Relaxed structures: Y5InGa2

One point defect at a time was put into Y5InGa2: Y vacancy (4-fold site); O interstitial. The perfect cell has 32 atoms. Its lattice was held, and the atoms relaxed.

Y5InGa2 (I4/mcm), relaxed in r2SCAN:
{"group": "I4/mcm", "cell": {"a": 7.766, "c": 14.331}, "sites": [["Ga", "8h", 0.1236, 0.3764, 0], ["In", "4a", 0, 0, 0.25], ["Y", "4c", 0, 0, 0], ["Y", "16l", 0.1674, 0.3326, 0.3569]]}

Y5InGa2 (started in I4/mcm), relaxed in PBEsol (doubtful: it relaxed to a cell whose proportions differ from the given one's by over 8%):
{"group": "Fmmm", "cell": {"a": 10.846, "b": 10.846, "c": 14.149}, "sites": [["Ga", "8g", 0.1236, 0, 0], ["Ga", "8h", 0, 0.1235, 0.5], ["In", "8f", 0.25, 0.25, 0.25], ["Y", "8e", 0.25, 0.25, 0], ["Y", "16m", 0, 0.1678, 0.1437], ["Y", "16n", 0.1677, 0, 0.3563]]}

Y5InGa2 (I4/mcm), relaxed in r2SCAN+D3(BJ)-ATM:
{"group": "I4/mcm", "cell": {"a": 7.738, "c": 14.261}, "sites": [["Ga", "8h", 0.1235, 0.3765, 0], ["In", "4a", 0, 0, 0.25], ["Y", "4c", 0, 0, 0], ["Y", "16l", 0.1673, 0.3327, 0.3567]]}

A neutral Y vacancy (4-fold site) in Y5InGa2 (I4/mcm), 32-atom cell, relaxed in r2SCAN:
{"group": "C2/m", "cell": {"a": 10.982, "b": 14.331, "c": 10.982, "beta": 90.0}, "sites": [["Ga", "4i", 0.1268, 0.5, 0.7517], ["Ga", "4i", 0.1344, 0, 0.2589], ["Ga", "4i", 0.2407, 0.5, 0.1342], ["Ga", "4i", 0.2479, 0, 0.627], ["In", "4g", 0, 0.2621, 0], ["In", "4h", 0, 0.2458, 0.5], ["Y", "2b", 0, 0.5, 0], ["Y", "2c", 0, 0, 0.5], ["Y", "2d", 0, 0.5, 0.5], ["Y", "8j", 0.0746, 0.1345, 0.7622], ["Y", "8j", 0.0808, 0.3551, 0.2509], ["Y", "8j", 0.24, 0.136, 0.0741], ["Y", "8j", 0.2484, 0.3562, 0.5821]]}

A neutral Y vacancy (4-fold site) in Y5InGa2 (I4/mcm), 32-atom cell, relaxed in PBEsol (doubtful: it relaxed to a cell whose proportions differ from the given one's by over 8%):
{"group": "C2/m", "cell": {"a": 10.846, "b": 14.149, "c": 10.846, "beta": 90.0}, "sites": [["Ga", "4i", 0.126, 0.5, 0.7521], ["Ga", "4i", 0.1339, 0, 0.2581], ["Ga", "4i", 0.2411, 0.5, 0.1339], ["Ga", "4i", 0.2477, 0, 0.626], ["In", "4g", 0, 0.2625, 0], ["In", "4h", 0, 0.2449, 0.5], ["Y", "2b", 0, 0.5, 0], ["Y", "2c", 0, 0, 0.5], ["Y", "2d", 0, 0.5, 0.5], ["Y", "8j", 0.0753, 0.136, 0.7618], ["Y", "8j", 0.0816, 0.3537, 0.2521], ["Y", "8j", 0.2401, 0.1374, 0.0746], ["Y", "8j", 0.2474, 0.3548, 0.583]]}

A neutral Y vacancy (4-fold site) in Y5InGa2 (I4/mcm), 32-atom cell, relaxed in r2SCAN+D3(BJ)-ATM:
{"group": "C2/m", "cell": {"a": 10.943, "b": 14.261, "c": 10.943, "beta": 90.0}, "sites": [["Ga", "4i", 0.1268, 0.5, 0.7517], ["Ga", "4i", 0.1342, 0, 0.2586], ["Ga", "4i", 0.241, 0.5, 0.1341], ["Ga", "4i", 0.2479, 0, 0.6269], ["In", "4g", 0, 0.2621, 0], ["In", "4h", 0, 0.2458, 0.5], ["Y", "2b", 0, 0.5, 0], ["Y", "2c", 0, 0, 0.5], ["Y", "2d", 0, 0.5, 0.5], ["Y", "8j", 0.0748, 0.1349, 0.7622], ["Y", "8j", 0.081, 0.3548, 0.251], ["Y", "8j", 0.2398, 0.1364, 0.0742], ["Y", "8j", 0.2483, 0.3558, 0.5824]]}

A neutral O interstitial in Y5InGa2 (I4/mcm), 32-atom cell, relaxed in r2SCAN:
{"group": "Amm2", "cell": {"a": 10.982, "b": 10.982, "c": 14.331}, "sites": [["Ga", "4c", 0.1251, 0, 0.7503], ["Ga", "4c", 0.3764, 0, 0.2517], ["Ga", "4d", 0, 0.1239, 0.2518], ["Ga", "4e", 0.5, 0.1251, 0.7531], ["In", "8f", 0.2501, 0.2495, 0.0016], ["O", "2a", 0, 0, 0.5017], ["Y", "4c", 0.1587, 0, 0.4029], ["Y", "4c", 0.168, 0, 0.1096], ["Y", "4c", 0.3329, 0, 0.8949], ["Y", "4c", 0.3389, 0, 0.611], ["Y", "4d", 0, 0.1592, 0.6001], ["Y", "4d", 0, 0.1615, 0.892], ["Y", "4e", 0.5, 0.1664, 0.1089], ["Y", "4e", 0.5, 0.1674, 0.3945], ["Y", "8f", 0.2471, 0.2485, 0.2519]]}

A neutral O interstitial in Y5InGa2 (I4/mcm), 32-atom cell, relaxed in PBEsol (doubtful: it relaxed to a cell whose proportions differ from the given one's by over 8%):
{"group": "Amm2", "cell": {"a": 10.846, "b": 10.846, "c": 14.149}, "sites": [["Ga", "4c", 0.1251, 0, 0.7504], ["Ga", "4c", 0.3764, 0, 0.2519], ["Ga", "4d", 0, 0.1238, 0.2515], ["Ga", "4e", 0.5, 0.1252, 0.753], ["In", "8f", 0.2504, 0.2492, 0.0016], ["O", "2a", 0, 0, 0.5018], ["Y", "4c", 0.1595, 0, 0.4034], ["Y", "4c", 0.1692, 0, 0.1087], ["Y", "4c", 0.3325, 0, 0.895], ["Y", "4c", 0.3387, 0, 0.6103], ["Y", "4d", 0, 0.16, 0.5999], ["Y", "4d", 0, 0.1618, 0.8928], ["Y", "4e", 0.5, 0.1667, 0.1085], ["Y", "4e", 0.5, 0.1682, 0.3953], ["Y", "8f", 0.2471, 0.2485, 0.252]]}

A neutral O interstitial in Y5InGa2 (I4/mcm), 32-atom cell, relaxed in r2SCAN+D3(BJ)-ATM:
{"group": "Amm2", "cell": {"a": 10.943, "b": 10.943, "c": 14.261}, "sites": [["Ga", "4c", 0.1251, 0, 0.7504], ["Ga", "4c", 0.3763, 0, 0.2517], ["Ga", "4d", 0, 0.124, 0.2517], ["Ga", "4e", 0.5, 0.1251, 0.7532], ["In", "8f", 0.2501, 0.2495, 0.0016], ["O", "2a", 0, 0, 0.5017], ["Y", "4c", 0.159, 0, 0.4027], ["Y", "4c", 0.168, 0, 0.1094], ["Y", "4c", 0.3328, 0, 0.8952], ["Y", "4c", 0.3388, 0, 0.6106], ["Y", "4d", 0, 0.1596, 0.6002], ["Y", "4d", 0, 0.1616, 0.8923], ["Y", "4e", 0.5, 0.1665, 0.1087], ["Y", "4e", 0.5, 0.1674, 0.3947], ["Y", "8f", 0.2472, 0.2486, 0.2519]]}
